Relaxed structures: Ti3CrC4

In Ti3CrC4, one Ti atom in 12 (site 2 of 2) was replaced by Sc, Mo or Ta. All runs used one cell of 32 atoms, in which the atoms and the lattice relaxed.

Ti3CrC4 (R-3m), spin-polarized, relaxed in HSE06 (doubtful):
{"group": "R-3m", "cell": {"a": 3.026, "c": 29.281}, "sites": [["C", "6c", 0, 0, 0.124], ["C", "6c", 0, 0, 0.3725], ["Cr", "3a", 0, 0, 0], ["Ti", "3b", 0, 0, 0.5], ["Ti", "6c", 0, 0, 0.2519]]}

Sc substituting for Ti (site 2 of 2) in Ti3CrC4 (R-3m), 1 in 12, spin-polarized, relaxed in PBEsol:
{"group": "R3m", "cell": {"a": 5.997, "c": 29.38}, "sites": [["C", "3a", 0, 0, 0.1278], ["C", "3a", 0, 0, 0.376], ["C", "3a", 0, 0, 0.6233], ["C", "3a", 0, 0, 0.8701], ["C", "9b", 0.0005, 0.5002, 0.871], ["C", "9b", 0.002, 0.501, 0.1288], ["C", "9b", 0.008, 0.504, 0.3774], ["C", "9b", 0.1703, 0.3406, 0.9555], ["Cr", "3a", 0, 0, 0.4989], ["Cr", "9b", 0.172, 0.344, 0.8333], ["Sc", "3a", 0, 0, 0.9997], ["Ti", "3a", 0, 0, 0.2472], ["Ti", "3a", 0, 0, 0.7535], ["Ti", "9b", 0.0001, 0.5, 0.2469], ["Ti", "9b", 0.1668, 0.3337, 0.3331], ["Ti", "9b", 0.1669, 0.3338, 0.0855]]}

Mo substituting for Ti (site 2 of 2) in Ti3CrC4 (R-3m), 1 in 12, spin-polarized, relaxed in PBEsol:
32
Lattice="-2.9986 -5.1938 -0.0001 -5.9877 -0.0056 0.0037 3.0014 1.7295 -9.7033" pbc="T T T"
Cr -0.122 -3.385 -9.662
Cr -2.929 -3.329 -9.691
Cr -1.585 -1 -9.691
C -0.021 -1.732 -8.593
C -1.513 0.868 -8.65
C 1.488 0.882 -8.585
C -3 -1.736 -8.52
Ti -3.001 0.005 -7.358
Ti -0.012 0.003 -7.408
Ti -4.507 -2.6 -7.334
Ti -1.522 -2.587 -7.315
C -5.999 -3.464 -6.087
C -3.013 -3.467 -6.09
C -4.507 -0.862 -6.088
C -1.507 -0.857 -6.087
Ti -4.502 -4.33 -4.852
Ti -3.01 -1.729 -4.826
Ti -0.009 -1.723 -4.841
Mo 1.481 0.86 -4.841
C -4.499 -2.592 -3.591
C -1.512 -2.592 -3.592
C -3.007 -0.008 -3.589
C -0.004 0.001 -3.59
Ti -5.99 -3.47 -2.364
Ti -3.005 -3.455 -2.32
Ti -4.502 -0.868 -2.271
Ti -1.509 -0.868 -2.344
C -4.513 -4.325 -1.157
C -7.488 -4.323 -1.094
C -5.999 -1.743 -1.087
C -3.002 -1.735 -1.028
Cr -7.378 -2.659 -0.015

Ta substituting for Ti (site 2 of 2) in Ti3CrC4 (R-3m), 1 in 12, spin-polarized, relaxed in PBEsol:
32
Lattice="-2.9969 -5.2027 -0.0034 -6.0041 0.006 -0.0034 2.9948 1.729 -9.7211" pbc="T T T"
Cr -5.91 -3.411 -9.698
C 1.496 0.865 -8.677
C -3.016 -1.74 -8.559
C 0.001 -1.745 -8.631
C -1.512 0.876 -8.631
Ti -4.498 -2.595 -7.356
Ti -1.504 -2.602 -7.393
Ti -3.007 0.001 -7.393
Ti -0.012 -0.005 -7.438
C -5.999 -3.462 -6.132
C -3.016 -3.468 -6.133
C -4.513 -0.876 -6.133
C -1.505 -0.867 -6.123
Ti -3.006 -1.734 -4.855
Ti -0.011 -1.734 -4.866
Ti -1.508 0.86 -4.866
Ta 1.487 0.86 -4.872
C -4.507 -2.6 -3.613
C -1.512 -2.588 -3.6
C -2.999 -0.013 -3.6
C -0.024 -0.013 -3.597
Ti -6.014 -3.471 -2.382
Ti -3.016 -3.464 -2.334
Ti -4.509 -0.878 -2.334
Ti -1.51 -0.87 -2.302
C -7.499 -4.328 -1.171
C -4.519 -4.33 -1.109
C -6.01 -1.746 -1.109
C -3.013 -1.738 -1.042
Cr -6.068 -5.068 -0.01
Cr -7.424 -2.719 -0.01
Cr -4.627 -2.67 -0.033
